Relaxed structures: VCu3

The crystal structure of VCu3 was changed from P4/mmm to Pmmn or P63/mmc. The composition was held, and the atoms and the lattice relaxed within each structure's symmetry.

VCu3 (P4/mmm), relaxed in r2SCAN:
{"group": "P4/mmm", "cell": {"a": 2.506, "c": 7.553}, "sites": [["Cu", "1b", 0, 0, 0.5], ["Cu", "2h", 0.5, 0.5, 0.2604], ["V", "1a", 0, 0, 0]]}

VCu3 (P4/mmm), relaxed in PBEsol:
{"group": "P4/mmm", "cell": {"a": 2.494, "c": 7.52}, "sites": [["Cu", "1b", 0, 0, 0.5], ["Cu", "2h", 0.5, 0.5, 0.2595], ["V", "1a", 0, 0, 0]]}

VCu3 (P4/mmm), relaxed in HSE06:
{"group": "P4/mmm", "cell": {"a": 2.516, "c": 7.684}, "sites": [["Cu", "1b", 0, 0, 0.5], ["Cu", "2h", 0.5, 0.5, 0.2593], ["V", "1a", 0, 0, 0]]}
